Relaxed structures: ZrSe3

In ZrSe3, one Se atom in 24 (site 2 of 3) was replaced by Al or Bi. All runs used one cell of 32 atoms, in which the atoms and the lattice relaxed.

Al substituting for Se (site 2 of 3) in ZrSe3 (P21/m), 1 in 24, relaxed in r2SCAN+D3(BJ):
32
Lattice="-5.2846 7.5176 -0.1841 -5.2846 -7.5176 -0.1841 4.3848 0 9.5036" pbc="T T T"
Se -8.241 0.921 1.245
Se -5.46 -2.841 1.345
Se -2.927 1.023 1.307
Se -2.927 4.616 1.307
Se -2.956 -2.8 1.429
Se -5.509 0.922 1.421
Se -5.509 4.716 1.421
Se -0.176 0.962 1.529
Zr -4.267 -4.699 2.944
Zr -4.313 -1 2.972
Zr -4.32 2.819 2.996
Zr -4.313 6.638 2.972
Se -7.001 -1.084 3.869
Se -1.691 -4.699 4.116
Se -1.716 -0.795 4.053
Se -1.683 2.819 4.149
Se -4.373 -2.848 4.992
Se -4.382 0.933 4.963
Se -4.382 4.705 4.963
Se 0.911 0.969 5.176
Zr -7.047 0.769 5.765
Zr -1.763 -2.648 5.949
Zr -1.793 1.007 6.213
Zr -1.793 4.631 6.213
Se -5.857 -0.917 7.514
Se -3.329 2.819 7.474
Se -3.077 -0.977 7.616
Se -0.572 -0.962 7.698
Se -1.69 -4.699 7.784
Se 2.207 -0.902 7.8
Se -0.523 2.819 7.888
Al 1.523 2.819 9.084

Al substituting for Se (site 2 of 3) in ZrSe3 (P21/m), 1 in 24, relaxed in rVV10:
32
Lattice="-5.3872 7.6077 -0.2163 -5.3872 -7.6077 -0.2163 4.5231 0 9.6447" pbc="T T T"
Se -8.359 0.931 1.199
Se -5.527 -2.875 1.322
Se -2.946 1.037 1.298
Se -2.946 4.669 1.298
Se -2.972 -2.832 1.415
Se -5.578 0.925 1.414
Se -5.578 4.781 1.414
Se -0.14 0.974 1.538
Zr -4.315 -4.755 2.944
Zr -4.36 -1.017 2.983
Zr -4.373 2.853 3.004
Zr -4.36 6.723 2.983
Se -7.107 -1.102 3.871
Se -1.72 -0.8 4.088
Se -1.7 -4.755 4.153
Se -1.689 2.853 4.19
Se -4.436 -2.889 5.037
Se -4.447 0.946 5.009
Se -4.447 4.76 5.009
Se 0.951 0.987 5.253
Zr -7.169 0.768 5.796
Zr -1.782 -2.67 6.012
Zr -1.814 1.019 6.285
Zr -1.814 4.686 6.285
Se -5.97 -0.932 7.588
Se -3.377 2.853 7.572
Se -3.14 -0.993 7.698
Se -0.583 -0.97 7.804
Se -1.631 -4.755 7.863
Se 2.248 -0.909 7.915
Se -0.548 2.853 8.012
Al 1.608 2.853 9.143

Bi substituting for Se (site 2 of 3) in ZrSe3 (P21/m), 1 in 24, relaxed in r2SCAN+D3(BJ):
32
Lattice="-5.2975 7.4763 0.0473 -5.2975 -7.4763 0.0473 4.0128 0 9.491" pbc="T T T"
Se -3.366 -2.795 1.635
Se -0.575 0.94 1.625
Se -5.872 -2.809 1.672
Se -8.664 0.926 1.682
Se -5.878 0.923 1.693
Se -3.375 0.933 1.652
Se -5.878 4.684 1.693
Se -3.375 4.675 1.652
Zr -4.595 -4.673 3.227
Zr 0.699 -0.923 3.205
Zr -4.598 -0.947 3.252
Zr -4.622 2.804 3.25
Se -1.968 -4.673 4.246
Se -1.941 -0.851 4.233
Se -7.239 -1.019 4.281
Se -1.951 2.804 4.312
Se 0.703 0.966 5.228
Se -4.595 -2.835 5.275
Se -4.591 0.921 5.259
Se -4.591 4.686 5.259
Zr -1.94 -2.703 6.136
Zr -7.237 0.834 6.184
Zr -1.972 0.954 6.336
Zr -1.972 4.653 6.336
Se -0.899 -4.673 7.73
Se -0.698 -0.939 7.835
Se -3.194 -1.091 7.922
Se -5.996 -0.93 7.883
Se 2.103 -0.778 7.874
Se -3.24 2.804 7.927
Se -0.709 2.804 7.889
Bi -3.287 -4.673 8.987

Bi substituting for Se (site 2 of 3) in ZrSe3 (P21/m), 1 in 24, relaxed in rVV10:
32
Lattice="-5.408 7.5632 0.045 -5.408 -7.5632 0.045 4.1017 0 9.6063" pbc="T T T"
Se -3.426 -2.825 1.642
Se -0.578 0.951 1.635
Se -5.986 -2.842 1.68
Se -8.834 0.934 1.687
Se -5.997 0.931 1.705
Se -3.439 0.943 1.665
Se -5.997 4.741 1.705
Se -3.439 4.73 1.665
Zr -4.681 -4.727 3.252
Zr -4.687 -0.959 3.286
Zr -4.716 2.836 3.281
Zr -4.687 6.632 3.286
Se -2.008 -4.727 4.295
Se -7.383 -1.032 4.324
Se -1.975 -0.858 4.279
Se -1.988 2.836 4.359
Se -4.686 -2.872 5.344
Se -4.685 0.929 5.326
Se 0.722 0.981 5.299
Se -4.685 4.743 5.326
Zr -1.982 -2.726 6.215
Zr -7.39 0.836 6.26
Zr -2.019 0.968 6.417
Zr -2.019 4.705 6.417
Se -0.907 -4.727 7.805
Se -0.715 -0.944 7.94
Se -3.266 -1.104 8.031
Se -6.123 -0.947 7.985
Se 2.142 -0.787 7.986
Se -3.316 2.836 8.038
Se -0.731 2.836 7.982
Bi -3.354 -4.727 9.069
